Relaxed structures: Ba3Nb2O8

In Ba3Nb2O8, a fraction x of the Nb atoms was replaced by Ta. Every composition used one cell of 13 atoms with 2 of these sites, and the atoms and the lattice relaxed.

Ba3Nb2O8 (R-3m), relaxed in PBEsol (VASP):
{"group": "R-3m", "cell": {"a": 6.023, "c": 21.351}, "sites": [["Ba", "3a", 0, 0, 0], ["Ba", "6c", 0, 0, 0.1997], ["Nb", "6c", 0, 0, 0.406], ["O", "6c", 0, 0, 0.3201], ["O", "18h", 0.0012, 0.5006, 0.7683]]}
